Relaxed structures: Ti2PdAl8

One point defect at a time was put into Ti2PdAl8: Al vacancy (site 1 of 3); Ti-on-Pd antisite. The perfect cell has 44 atoms. Its lattice was held, and the atoms relaxed.

A neutral Al vacancy (site 1 of 3) in Ti2PdAl8 (P4/mmm), 44-atom cell, relaxed in r2SCAN:
{"group": "Immm", "cell": {"a": 8.136, "b": 8.136, "c": 21.252}, "sites": [["Al", "2b", 0, 0.5, 0.5], ["Al", "2c", 0, 0, 0.5], ["Al", "2d", 0, 0.5, 0], ["Al", "4i", 0, 0, 0.1795], ["Al", "4i", 0, 0, 0.3187], ["Al", "4j", 0, 0.5, 0.1796], ["Al", "4j", 0, 0.5, 0.3178], ["Al", "8l", 0, 0.2431, 0.0908], ["Al", "8l", 0, 0.2499, 0.4072], ["Al", "8n", 0.2472, 0.2448, 0], ["Al", "16o", 0.2479, 0.2502, 0.1811], ["Pd", "8m", 0.2498, 0, 0.25], ["Ti", "8m", 0.243, 0.5, 0.4088], ["Ti", "8m", 0.249, 0, 0.4102]]}

A neutral Al vacancy (site 1 of 3) in Ti2PdAl8 (P4/mmm), 44-atom cell, relaxed in PBEsol:
{"group": "Immm", "cell": {"a": 8.119, "b": 8.119, "c": 21.208}, "sites": [["Al", "2a", 0, 0, 0], ["Al", "2c", 0, 0, 0.5], ["Al", "2d", 0, 0.5, 0], ["Al", "4i", 0, 0, 0.1822], ["Al", "4i", 0, 0, 0.3207], ["Al", "4j", 0, 0.5, 0.1812], ["Al", "4j", 0, 0.5, 0.3203], ["Al", "8l", 0, 0.2502, 0.0927], ["Al", "8l", 0, 0.2584, 0.4098], ["Al", "8n", 0.2469, 0.2559, 0.5], ["Al", "16o", 0.2478, 0.2499, 0.319], ["Pd", "8m", 0.2499, 0.5, 0.2498], ["Ti", "8m", 0.2426, 0, 0.0914], ["Ti", "8m", 0.2494, 0.5, 0.0896]]}

A neutral Ti-on-Pd antisite in Ti2PdAl8 (P4/mmm), 44-atom cell, relaxed in r2SCAN:
{"group": "I4/mmm", "cell": {"a": 8.136, "c": 21.252}, "sites": [["Al", "16m", 0.2486, 0.2486, 0.3418], ["Al", "16n", 0, 0.2492, 0.2499], ["Al", "16n", 0, 0.2493, 0.4307], ["Al", "16n", 0, 0.2513, 0.0702], ["Pd", "2b", 0, 0, 0.5], ["Pd", "4c", 0, 0.5, 0], ["Ti", "2a", 0, 0, 0], ["Ti", "4e", 0, 0, 0.1622], ["Ti", "4e", 0, 0, 0.3393], ["Ti", "8g", 0, 0.5, 0.1601]]}

A neutral Ti-on-Pd antisite in Ti2PdAl8 (P4/mmm), 44-atom cell, relaxed in PBEsol:
{"group": "I4/mmm", "cell": {"a": 8.119, "c": 21.208}, "sites": [["Al", "16m", 0.2485, 0.2485, 0.3417], ["Al", "16n", 0, 0.2493, 0.2498], ["Al", "16n", 0, 0.2493, 0.4307], ["Al", "16n", 0, 0.2511, 0.07], ["Pd", "2b", 0, 0, 0.5], ["Pd", "4c", 0, 0.5, 0], ["Ti", "2a", 0, 0, 0], ["Ti", "4e", 0, 0, 0.162], ["Ti", "4e", 0, 0, 0.3391], ["Ti", "8g", 0, 0.5, 0.1601]]}
